Hexagonal Mg3PdAl3Ge2 from first principles

The starting structure is a calculated one from the Alexandria database (agm002285412).

r2SCAN: meta-GGA DFT (our DFT code), gave the structure
PBEsol: plane-wave DFT (our DFT code), relaxed for itself
PET-MAD-S 1.6: machine-learned potential, relaxed for itself

Computing times, on virtual CPUs of a shared AMD EPYC server
Method | k-points | One run
r2SCAN (our DFT code) | 6×6×9 | 51 s on 1 CPU
PBEsol (our DFT code) | 6×6×9 | 31 s on 1 CPU
SCAN+rVV10 (VASP) | 6×6×9 | not given
revTPSS (VASP) | 6×6×9 | not given
HSE06 (our DFT code) | 6×6×9 | 83 s on 6 CPUs
PET-MAD-S 1.6 | n/a | under 1 s on 1 CPU
One run is the wall time to compute the 9-atom cell from scratch, at fixed geometry with those k-points, plus any analysis of its bands, orbitals and charges, which differs between methods.

The resistivity is only the part that phonons cause in a perfect, ordered crystal, by the Boltzmann equation with harmonic phonons and no thermal expansion. In tests, half of 74 compounds measured 1.1 to 2 times r2SCAN's value, or 1.2 to 2.1 times PBEsol's, in part from their defects. A quarter measured more, carbides often several times as much, and a few about a third less than was computed. The mean over directions is the inverse of the mean conductivity, and is near a polycrystal's value. The density of states is a broadened average over interpolated bands, and can be 20% or more from the value at the Fermi level itself.

The crystal is hexagonal (P-62m). Its primitive cell in POSCAR format:
Mg3PdAl3Ge2
1.0
6.7308 0 0
-3.3654 5.8291 0
0 0 4.0199
Mg Al Ge Pd
3 3 2 1
Direct
0 0.5957 0
0.5957 0 0
0.4043 0.4043 0
0 0.2436 0.5
0.2436 0 0.5
0.7564 0.7564 0.5
0.6667 0.3333 0.5
0.3333 0.6667 0.5
0 0 0

Property | r2SCAN | PBEsol | PET-MAD-S 1.6
Formation energy (eV/atom) | −0.385 | −0.383 | −0.372
Volume per atom (Å³) | 17.52 | 17.48 | 17.52
Resistivity from phonons at 300 K (mean over directions), in μΩ cm | 13.0 | 13.1 | n/a
Bulk modulus (GPa) | n/a | 81 | 70
Density of states at E_F (states/eV per atom) | 0.18 | 0.19 | n/a

It has no band gap in r2SCAN, and the states at the Fermi level are mainly Ge p and Al p. It has none in HSE06 either.

At 0 K, r2SCAN finds no imaginary vibration in a supercell of 108 atoms.